Magnetic moments of Na4Li2NiO4 (P21/m)

The starting structure is that of Li6ZnO4 (P42/nmc), with Zn replaced by Ni, and the Li on one of its sites replaced by Na.

VASP relaxed the atoms and the lattice in PBE+U, with PBE PAW potentials (Li_sv, O, Na_pv, Ni_pv), a 520 eV cutoff, Gaussian smearing of 0.05 eV, U = 6.2 eV on Ni d and 3×3×5 k-points along the computed cell's own vectors. r2SCAN was run once at that geometry, with no U, from the same starting spins. The spins are collinear and spin–orbit coupling is left out, so no moment has an orbital part. An atom's moment is the part within a sphere round it, so the atoms' moments needn't add up to the cell's. In a test, such moments on V to Ni lay typically 0.2 to 0.4 μB from measured ordered moments. In a test, a search of spin orders like the one below ended with antiparallel spins for three in four known antiferromagnets, and with parallel ones for seven in eight ferromagnets.

Computing times, on virtual CPUs of a shared Intel Xeon server
Method | k-points | Work | Runs | Total CPU time
PBE+U (VASP) | 3×3×5 | 1 cell of 22 atoms, relaxed | 8 | 2.8 h
r2SCAN (VASP) | 3×3×5 | 1 cell of 22 atoms, fixed geometry | 1 | 54 min
A total includes any relaxation, mostly from another method's geometry, and further runs for band edges, spin states, other properties or references, whose cells and meshes can differ.

The relaxed crystal lies within 0.1 Å of the higher symmetry P42/nmc. In a test of crystals so near a higher symmetry, about one in twenty had stopped over 1 meV per atom short of its minimum. The PBE+U formation energy is against the pure elements, each relaxed by the same method but with no U on Ni. It includes the fitted corrections of Wang et al. (2021) that the Materials Project uses: −0.687 eV for each O and −2.541 eV for each Ni. In a test on known compounds, such values lay typically 0.05 eV per atom from measured enthalpies, and over 0.18 in one case of ten. It doesn't show whether the crystal is stable against other compounds.

The crystal is monoclinic, P21/m (No. 11), with a = 5.193 Å, b = 7.221 Å, c = 7.122 Å, β = 90.1°. These and the sites are of the conventional cell, and the computed one has 22 atoms.

Element | Site | Position | Spin moment in PBE+U (μB) | Spin moment in r2SCAN (μB)
Li | 2e | 0.1120, 3/4, 0.2543 | 0.00 | 0.00
Li | 2e | 0.3821, 1/4, 0.7517 | 0.00 | 0.00
O | 4f | 0.0869, 0.0184, 0.7494 | 0.03 | 0.06
O | 2e | 0.5862, 1/4, 0.5144 | 0.04 | 0.08
O | 2e | 0.4184, 3/4, 0.0098 | 0.04 | 0.09
Na | 4f | 0.2512, 0.0403, 0.0435 | 0.00 | 0.00
Na | 4f | 0.2522, 0.0425, 0.4567 | 0.00 | 0.00
Ni | 2e | 0.7532, 1/4, 0.2511 | 1.78 | 1.63

Property | Method and value
Net spin moment of the 22-atom cell | PBE+U gives 4.00 μB, r2SCAN gives 4.00 μB
Formation energy | PBE+U gives −1.537 eV/atom
Volume | PBE+U gives 12.14 Å³ per atom

In PBE+U the state given has parallel spins, and a gap at the computed k-points. Its spins started with sizes of 3 μB on Ni. The crystal was first relaxed from a start with parallel spins, and one other pattern of signs was then tried at that geometry. The first state was taken further. The other had antiparallel spins that cancel, and lay 5 meV per atom of Ni above it. So small a difference leaves the true order open. While the symmetry was kept, the lowest of these states had partly filled d levels and no gap. So it was relaxed again with no symmetry, which lets the d orbitals fill otherwise. That lowered it by 100 meV per atom, and gave the structure and values here. The orders weren't compared again. Any distortions of under 0.02 Å were then averaged out. The crystal started in the space group P42/nmc and ended in P21/m. That change may belong to this one state at 0 K, and need not be seen in a sample.